Relaxed structures: Ga2B3NP4

In Ga2B3NP4, every P atom was replaced by As or Sb. Each began in the structure of Ga2B3NP4, and the atoms and the lattice relaxed within its symmetry.

Ga2B3NP4 (R3m), unstable to distortion according to a learned potential, relaxed in PBEsol (VASP):
{"group": "R3m", "cell": {"a": 3.342, "c": 42.025}, "sites": [["B", "3a", 0, 0, 0.0115], ["B", "3a", 0, 0, 0.3935], ["B", "3a", 0, 0, 0.7896], ["Ga", "3a", 0, 0, 0.1929], ["Ga", "3a", 0, 0, 0.6069], ["N", "3a", 0, 0, 0.3566], ["P", "3a", 0, 0, 0.1376], ["P", "3a", 0, 0, 0.5526], ["P", "3a", 0, 0, 0.7429], ["P", "3a", 0, 0, 0.966]]}

Ga2B3NAs4 (R3m), unstable to distortion according to a learned potential, relaxed in PBEsol (VASP):
{"group": "R3m", "cell": {"a": 3.505, "c": 43.644}, "sites": [["As", "3a", 0, 0, 0.1377], ["As", "3a", 0, 0, 0.5528], ["As", "3a", 0, 0, 0.7419], ["As", "3a", 0, 0, 0.9662], ["B", "3a", 0, 0, 0.0126], ["B", "3a", 0, 0, 0.3919], ["B", "3a", 0, 0, 0.7893], ["Ga", "3a", 0, 0, 0.1933], ["Ga", "3a", 0, 0, 0.6075], ["N", "3a", 0, 0, 0.3569]]}

Ga2B3NSb4 (R3m), unstable to distortion according to a learned potential, relaxed in PBEsol (VASP):
{"group": "R3m", "cell": {"a": 3.257, "c": 61.261}, "sites": [["B", "3a", 0, 0, 0.0221], ["B", "3a", 0, 0, 0.3888], ["B", "3a", 0, 0, 0.7763], ["Ga", "3a", 0, 0, 0.1835], ["Ga", "3a", 0, 0, 0.6043], ["N", "3a", 0, 0, 0.3644], ["Sb", "3a", 0, 0, 0.1286], ["Sb", "3a", 0, 0, 0.5569], ["Sb", "3a", 0, 0, 0.7406], ["Sb", "3a", 0, 0, 0.9846]]}

Ga2B3NAs4 (R3m), held on the lattice of Ga2B3NP4, relaxed in r2SCAN (VASP):
{"group": "R3m", "cell": {"a": 3.375, "c": 41.922}, "sites": [["As", "3a", 0, 0, 0.0338], ["As", "3a", 0, 0, 0.2579], ["As", "3a", 0, 0, 0.4472], ["As", "3a", 0, 0, 0.8621], ["B", "3a", 0, 0, 0.2102], ["B", "3a", 0, 0, 0.6075], ["B", "3a", 0, 0, 0.9873], ["Ga", "3a", 0, 0, 0.3932], ["Ga", "3a", 0, 0, 0.8071], ["N", "3a", 0, 0, 0.6437]]}

Ga2B3NAs4 (R3m), held on the lattice of Ga2B3NP4, relaxed in PBEsol (VASP):
{"group": "R3m", "cell": {"a": 3.342, "c": 42.025}, "sites": [["As", "3a", 0, 0, 0.0327], ["As", "3a", 0, 0, 0.2581], ["As", "3a", 0, 0, 0.447], ["As", "3a", 0, 0, 0.8628], ["B", "3a", 0, 0, 0.2106], ["B", "3a", 0, 0, 0.6076], ["B", "3a", 0, 0, 0.9863], ["Ga", "3a", 0, 0, 0.3932], ["Ga", "3a", 0, 0, 0.8081], ["N", "3a", 0, 0, 0.6436]]}
